Relaxed structures: InGa3Sb4

In InGa3Sb4, one Ga atom in 12 (site 2 of 3) was replaced by Si, Ge or Sn. All runs used one cell of 32 atoms, in which the atoms and the lattice relaxed.

InGa3Sb4 (Pm), relaxed in r2SCAN:
{"group": "Pm", "cell": {"a": 7.255, "b": 4.387, "c": 7.637, "beta": 90.04}, "sites": [["Ga", "1a", 0.5002, 0, 0.1618], ["Ga", "1a", 0.9997, 0, 0.8331], ["Ga", "1b", 0.5, 0.5, 0.6705], ["In", "1b", 0.9971, 0.5, 0.3353], ["Sb", "1a", 0.1342, 0, 0.1525], ["Sb", "1a", 0.6299, 0, 0.8325], ["Sb", "1b", 0.1309, 0.5, 0.6797], ["Sb", "1b", 0.6085, 0.5, 0.3346]]}

InGa3Sb4 (Pm), relaxed in PBEsol:
{"group": "Pm", "cell": {"a": 7.222, "b": 4.367, "c": 7.612, "beta": 90.05}, "sites": [["Ga", "1a", 0.5011, 0, 0.1617], ["Ga", "1a", 0.999, 0, 0.8328], ["Ga", "1b", 0.5002, 0.5, 0.6705], ["In", "1b", 0.9971, 0.5, 0.3356], ["Sb", "1a", 0.1345, 0, 0.152], ["Sb", "1a", 0.6294, 0, 0.8327], ["Sb", "1b", 0.1309, 0.5, 0.6795], ["Sb", "1b", 0.6083, 0.5, 0.3352]]}

InGa3Sb4 (Pm), relaxed in HSE06:
{"group": "Pm", "cell": {"a": 7.249, "b": 4.396, "c": 7.626, "beta": 90.02}, "sites": [["Ga", "1a", 0.5002, 0, 0.163], ["Ga", "1a", 0.9995, 0, 0.8324], ["Ga", "1b", 0.5001, 0.5, 0.671], ["In", "1b", 0.0021, 0.5, 0.3341], ["Sb", "1a", 0.3704, 0, 0.8327], ["Sb", "1a", 0.8668, 0, 0.1533], ["Sb", "1b", 0.3907, 0.5, 0.3346], ["Sb", "1b", 0.8699, 0.5, 0.6788]]}

Si substituting for Ga (site 2 of 3) in InGa3Sb4 (Pm), 1 in 12, relaxed in r2SCAN:
32
Lattice="-7.2164 0 7.6712 7.2227 0 7.6771 -7.2196 8.8236 -0.0029" pbc="T T T"
Sb -2.66 4.412 1.268
Ga -7.189 8.803 1.269
Ga -3.576 2.206 2.513
Sb -6.295 6.601 2.456
Ga -3.611 6.599 2.547
Sb -2.798 2.206 5.084
In 0.031 2.206 5.124
Sb -10.054 6.636 5.121
In -7.234 6.621 5.104
Sb -2.835 6.599 5.124
Ga -3.61 0.033 6.412
Ga -3.61 4.379 6.412
Ga -3.609 8.8 6.428
Sb -6.263 4.405 6.486
Sb 0.957 4.423 6.523
Sb -6.262 8.812 6.52
Sb 4.562 -0.001 8.946
Ga -7.186 4.433 8.943
Sb -2.708 0.022 8.964
Ga -0.002 0.024 8.976
Sb -2.708 4.39 8.964
Ga -0.002 4.388 8.976
Sb -6.237 2.206 10.122
Sb 0.96 2.206 10.136
Sb -6.292 6.635 10.13
Si -3.587 2.206 10.198
Ga -3.608 6.636 10.221
Sb -2.858 2.206 12.756
In -0.02 2.206 12.763
In -7.231 6.615 12.778
Ga -3.606 4.435 14.102
Sb 0.96 0.007 14.163

Si substituting for Ga (site 2 of 3) in InGa3Sb4 (Pm), 1 in 12, relaxed in PBEsol:
32
Lattice="-7.1733 0 7.6383 7.1784 0 7.6431 -7.1758 8.7887 -0.0024" pbc="T T T"
Sb -2.644 4.394 1.264
Ga -7.145 8.768 1.264
Sb -6.26 6.573 2.443
Ga -3.553 2.197 2.502
Ga -3.589 6.57 2.537
Sb -2.775 2.197 5.059
In 0.04 2.197 5.099
Sb -9.995 6.612 5.1
In -7.188 6.595 5.08
Sb -2.819 6.571 5.102
Ga -3.583 0.037 6.386
Ga -3.583 4.358 6.386
Ga -3.583 8.765 6.4
Sb -6.226 4.386 6.456
Sb 0.949 4.408 6.497
Sb -6.227 8.776 6.495
Sb -2.698 0.02 8.929
Ga -0.01 0.026 8.939
Sb 4.534 0.001 8.907
Ga -7.142 4.415 8.905
Sb -2.698 4.375 8.929
Ga -0.01 4.369 8.939
Sb -6.201 2.197 10.075
Sb 0.952 2.197 10.091
Sb -6.257 6.61 10.084
Si -3.564 2.197 10.155
Ga -3.586 6.613 10.178
Sb -2.847 2.197 12.7
In -0.024 2.197 12.705
In -7.185 6.588 12.721
Ga -3.58 4.418 14.041
Sb 0.953 0.008 14.099

Si substituting for Ga (site 2 of 3) in InGa3Sb4 (Pm), 1 in 12, relaxed in HSE06:
32
Lattice="-7.2206 0 7.664 7.2166 0 7.6602 -7.2186 8.8233 0.0019" pbc="T T T"
Sb -2.655 4.411 1.277
Ga -7.186 8.809 1.274
Ga -3.582 2.206 2.51
Sb -6.291 6.604 2.464
Ga -3.609 6.602 2.541
Sb -2.799 2.206 5.08
In 0.022 2.206 5.115
Sb -10.051 6.629 5.118
In -7.239 6.619 5.101
Sb -2.833 6.606 5.116
Ga -3.616 0.026 6.399
Ga -3.616 4.386 6.399
Ga -3.614 8.805 6.423
Sb -6.27 4.403 6.474
Sb 0.948 4.423 6.503
Sb -6.27 8.812 6.505
Sb -2.712 0.016 8.95
Sb 4.562 0.001 8.937
Ga -7.188 4.426 8.936
Sb -2.712 4.396 8.95
Ga -0.01 0.016 8.957
Ga -0.01 4.395 8.957
Sb -6.241 2.206 10.123
Sb 0.948 2.206 10.123
Sb -6.293 6.63 10.126
Si -3.592 2.206 10.186
Ga -3.611 6.633 10.203
Sb -2.864 2.206 12.743
In -0.035 2.206 12.743
In -7.241 6.616 12.763
Sb 0.947 0.008 14.134
Ga -3.616 4.43 14.085

Ge substituting for Ga (site 2 of 3) in InGa3Sb4 (Pm), 1 in 12, relaxed in r2SCAN:
32
Lattice="-7.2336 0 7.6764 7.2348 0 7.6775 -7.2342 8.8384 -0.0005" pbc="T T T"
Sb -2.678 4.421 1.28
Ga -7.219 8.817 1.274
Ga -3.599 2.21 2.518
Sb -6.301 6.619 2.46
Ga -3.619 6.608 2.544
Sb -2.818 2.21 5.095
In 0.011 2.21 5.131
Sb -10.067 6.636 5.116
In -7.245 6.628 5.107
Sb -2.833 6.622 5.117
Ga -3.62 0.016 6.405
Ga -3.62 4.404 6.405
Ga -3.621 8.812 6.442
Sb -6.275 4.415 6.496
Sb 0.959 4.43 6.516
Sb -6.276 8.827 6.516
Sb -2.69 4.455 8.936
Sb -9.925 8.803 8.935
Ga 0.008 0.009 8.972
Ga -7.218 4.44 8.951
Ga 0.008 4.41 8.972
Sb -2.677 8.836 8.957
Sb -6.307 2.21 10.133
Sb 0.943 2.21 10.138
Sb -6.301 6.638 10.137
Ge -3.589 2.21 10.201
Ga -3.618 6.65 10.221
Sb -2.847 2.21 12.824
In -0.013 2.21 12.777
In -7.244 6.63 12.784
Ga -3.62 4.446 14.119
Sb 0.96 0.004 14.174

Ge substituting for Ga (site 2 of 3) in InGa3Sb4 (Pm), 1 in 12, relaxed in PBEsol:
32
Lattice="-7.1893 0 7.6452 7.19 0 7.6457 -7.1896 8.8035 -0.0003" pbc="T T T"
Sb -2.662 4.403 1.276
Ga -7.174 8.782 1.27
Sb -6.265 6.592 2.448
Ga -3.574 2.201 2.508
Ga -3.596 6.58 2.536
Sb -2.797 2.201 5.071
In 0.02 2.201 5.107
Sb -10.006 6.612 5.097
In -7.197 6.602 5.085
Sb -2.817 6.593 5.097
Ga -3.593 0.019 6.379
Ga -3.593 4.382 6.379
Ga -3.594 8.775 6.416
Sb -6.237 4.396 6.469
Sb 0.951 4.414 6.491
Sb -6.239 8.791 6.491
Ga 0.002 0.011 8.937
Ga -7.174 4.423 8.915
Sb -2.68 4.438 8.901
Ga 0.002 4.391 8.937
Sb -9.869 8.767 8.9
Sb -2.662 8.802 8.922
Sb -6.268 2.201 10.088
Sb 0.936 2.201 10.097
Sb -6.265 6.613 10.094
Ge -3.564 2.201 10.16
Ga -3.595 6.625 10.182
In -0.017 2.201 12.724
In -7.197 6.604 12.73
Sb -2.836 2.201 12.772
Sb 0.953 0.005 14.114
Ga -3.594 4.43 14.061

Ge substituting for Ga (site 2 of 3) in InGa3Sb4 (Pm), 1 in 12, relaxed in HSE06:
32
Lattice="-7.2421 0 7.673 7.2396 0 7.6706 -7.2408 8.8245 0.0012" pbc="T T T"
Sb -2.68 4.415 1.294
Ga -7.233 8.811 1.278
Ga -3.613 2.206 2.522
Sb -6.301 6.617 2.468
Ga -3.621 6.61 2.538
Sb -2.825 2.206 5.097
In -0.001 2.206 5.121
Sb -10.074 6.613 5.108
In -7.257 6.615 5.106
Sb -2.833 6.624 5.106
Ga -3.626 0.002 6.397
Ga -3.626 4.41 6.397
Ga -3.622 8.806 6.448
Sb -6.282 4.411 6.494
Sb 0.961 4.421 6.498
Sb -6.28 8.816 6.499
Ga -7.234 4.425 8.95
Sb -2.684 4.457 8.915
Sb -9.925 8.779 8.917
Ga 0.007 4.416 8.953
Ga -7.234 8.821 8.954
Sb -2.682 8.822 8.966
Sb -6.329 2.206 10.135
Sb 0.933 2.206 10.133
Sb -6.303 6.62 10.14
Ge -3.597 2.206 10.201
Ga -3.622 6.627 10.21
Sb -2.839 2.206 12.84
In -0.016 2.206 12.775
In -7.259 6.621 12.777
Ga -3.623 4.431 14.12
Sb 0.958 0.002 14.164

Sn substituting for Ga (site 2 of 3) in InGa3Sb4 (Pm), 1 in 12, relaxed in r2SCAN:
32
Lattice="-7.2587 0 7.7134 7.2606 0 7.7153 -7.2597 8.8755 -0.0009" pbc="T T T"
Sb -2.712 4.443 1.303
Ga -7.28 8.838 1.271
Ga -3.622 2.219 2.538
Sb -6.317 6.659 2.476
Ga -3.631 6.632 2.558
Sb -2.856 2.219 5.132
Sb -10.1 6.647 5.127
In -7.27 6.652 5.131
Sb -2.84 6.666 5.127
In -0.024 2.219 5.175
Ga -3.63 4.448 6.412
Ga -10.89 8.865 6.412
Sb -6.29 4.445 6.538
Sb 0.973 4.449 6.53
Ga -3.628 8.833 6.499
Sb -6.287 8.865 6.53
Sb -2.648 4.571 8.913
Sb -9.908 8.743 8.912
Ga 0.046 4.447 8.999
Ga -7.279 4.475 8.986
Ga -7.214 8.867 8.998
Sb -2.711 8.87 9.017
Sb -6.456 2.219 10.179
Sb 0.933 2.219 10.184
Sb -6.316 6.654 10.19
Sn -3.596 2.219 10.253
Ga -3.63 6.682 10.272
In -7.27 6.661 12.845
In 0.026 2.219 12.857
Sb -2.808 2.219 13.012
Ga -3.627 4.48 14.213
Sb -6.289 8.868 14.252

Sn substituting for Ga (site 2 of 3) in InGa3Sb4 (Pm), 1 in 12, relaxed in PBEsol:
32
Lattice="-7.2154 0 7.6801 7.216 0 7.6805 -7.2157 8.8392 -0.0002" pbc="T T T"
Sb -2.699 4.425 1.298
Ga -7.238 8.801 1.267
Ga -3.596 2.21 2.527
Sb -6.282 6.631 2.465
Ga -3.61 6.605 2.549
Sb -2.84 2.21 5.107
Sb -10.04 6.621 5.106
In -7.225 6.624 5.108
Sb -2.825 6.637 5.106
In -0.021 2.21 5.15
Ga -3.604 4.427 6.385
Ga -10.819 8.832 6.385
Sb -6.253 4.427 6.51
Sb 0.965 4.431 6.501
Sb -6.251 8.828 6.501
Ga -3.603 8.796 6.469
Ga -7.238 4.458 8.947
Sb -2.633 4.553 8.875
Sb -9.849 8.705 8.874
Ga 0.044 4.426 8.961
Ga -7.171 8.833 8.961
Sb -2.699 8.834 8.978
Sb -6.424 2.21 10.133
Sb 0.927 2.21 10.139
Sb -6.282 6.628 10.145
Sn -3.575 2.21 10.207
Ga -3.61 6.654 10.229
In 0.027 2.21 12.799
In -7.225 6.634 12.789
Sb -2.792 2.21 12.954
Ga -3.602 4.463 14.149
Sb -6.252 8.832 14.19

Sn substituting for Ga (site 2 of 3) in InGa3Sb4 (Pm), 1 in 12, relaxed in HSE06:
32
Lattice="-7.265 0 7.7041 7.2626 0 7.7019 -7.2638 8.8669 0.0011" pbc="T T T"
Sb -2.712 4.44 1.313
Ga -7.288 8.837 1.275
Ga -3.633 2.217 2.535
Sb -6.317 6.659 2.48
Ga -3.634 6.633 2.552
Sb -2.859 2.217 5.126
Sb -10.102 6.632 5.119
In -7.279 6.645 5.125
Sb -2.838 6.669 5.118
In -0.034 2.217 5.162
Ga -3.639 4.453 6.4
Ga -10.902 8.847 6.401
Sb -6.298 4.442 6.528
Sb 0.969 4.443 6.509
Ga -3.634 8.831 6.497
Sb -6.295 8.858 6.51
Sb -2.643 4.575 8.891
Sb -9.907 8.725 8.892
Ga -7.289 4.463 8.978
Ga 0.043 4.454 8.977
Ga -7.221 8.847 8.978
Sb -2.713 8.861 9.016
Sb -6.467 2.217 10.176
Sn -3.597 2.217 10.242
Sb 0.924 2.217 10.171
Sb -6.318 6.642 10.183
Ga -3.635 6.667 10.255
In 0.024 2.217 12.842
In -7.28 6.656 12.828
Sb -2.799 2.217 13.011
Ga -3.636 4.47 14.2
Sb -6.299 8.858 14.231
